Relaxed structures: WMoSi4

One point defect at a time was put into WMoSi4: W-on-Mo antisite; Mo-on-W antisite. The perfect cell has 36 atoms. Its lattice was held, and the atoms relaxed.

A neutral W-on-Mo antisite in WMoSi4 (C2/m), 36-atom cell, relaxed in PBEsol (VASP):
{"group": "C2/m", "cell": {"a": 12.378, "b": 9.594, "c": 8.45, "beta": 106.96}, "sites": [["Mo", "2d", 0, 0.5, 0.5], ["Mo", "4g", 0, 0.3335, 0], ["Mo", "4h", 0, 0.1668, 0.5], ["Si", "4i", 0.0834, 0, 0.7484], ["Si", "4i", 0.0835, 0.5, 0.2486], ["Si", "4i", 0.166, 0.5, 0.0007], ["Si", "4i", 0.1661, 0, 0.5007], ["Si", "8j", 0.0834, 0.3334, 0.7486], ["Si", "8j", 0.0836, 0.167, 0.249], ["Si", "8j", 0.1661, 0.3334, 0.5009], ["Si", "8j", 0.1662, 0.1668, 0.0008], ["W", "2a", 0, 0, 0], ["W", "4i", 0.2498, 0.5, 0.75], ["W", "8j", 0.2499, 0.3333, 0.25]]}
